Crystal record: C6H18B3Cl6N3Ge3 (R3c)

C6H18B3Cl6N3Ge3 was derived from C6H18B3Cl6N3Si3 (R3c) by replacing Si by Ge.

The geometry is from r2SCAN+D3(BJ) (our DFT code, 500 eV cutoff) under symmetry constraints. Values from the hybrid HSE06+D3(BJ) (our DFT code) and rVV10 (our DFT code) follow a separate relaxation.

Computing times, on virtual CPUs of a shared AMD EPYC server
Method | k-points | One run
r2SCAN+D3(BJ) (our DFT code) | 2×2×2 | 80 s on 2 CPUs
rVV10 (our DFT code) | 2×2×2 | 44 s on 2 CPUs
LAK (VASP) | 2×2×2 | not given
TM (VASP) | 2×2×2 | not given
DD-RSH-CAM (VASP) | 1×1×1 | not given
HSE06+D3(BJ) (our DFT code) | 2×2×2 | 2.7 min on 4 CPUs
One run is the wall time to compute the 78-atom cell from scratch, at fixed geometry with those k-points, plus any analysis of its bands, orbitals and charges, which differs between methods. One run of DD-RSH-CAM (VASP) leaves out the run for its permittivity. Semilocal runs correct the energies, forces and stresses of HSE06+D3(BJ) (our DFT code) for a coarse k-mesh, and a single run's time leaves them out.

The formation energy's elemental references include diamond-cubic C. HSE06+D3(BJ) (our DFT code): In tests on layered crystals, this functional made a layer's own lattice about 1% too small, and put the layers about 3% too close. The HSE06+D3(BJ) k-mesh is coarse, which can put its gap about 0.05 eV off.

Trigonal, R3c (No. 161, hexagonal axes), with a = 16.796 Å, c = 12.427 Å
H 18b (0.1490, 0.1378, 0.1931), 18b (0.2321, 0.0436, 0.1588), 18b (0.0776, 0.2411, 0.1607), 18b (0.2539, 0.1766, 0.0145), 18b (0.1615, 0.0815, 0.4498), 18b (0.2086, 0.3913, 0.0673)
B 18b (0.0069, 0.0898, 0.1918)
C 18b (0.0143, 0.1870, 0.1966), 18b (0.1910, 0.4392, 0.1044)
N 18b (0.0868, 0.0801, 0.1917)
Ge 18b (0.0141, 0.2221, 0.3443)
Cl 18b (0.3679, 0.0280, 0.0185), 18b (0.0930, 0.5663, 0.0844)

Method | Band gap (eV) | Formation energy (eV/atom) | Volume per atom (Å³) | Bulk modulus (GPa)
r2SCAN+D3(BJ) | 5.19 | −0.552 | 12.98 | 11
HSE06+D3(BJ) | 6.12 | −0.530 | 13.06 | 10
rVV10 | 4.20 | −0.528 | 12.92 | 13

The hybrid DD-RSH-CAM in the program VASP disagrees on the band gap, giving 8.24 eV. Local-orbital LDA in the program CP2K disagrees on the volume per atom, giving 11.98 Å³.

At 0 K, rVV10 finds no imaginary vibration at the zone centre.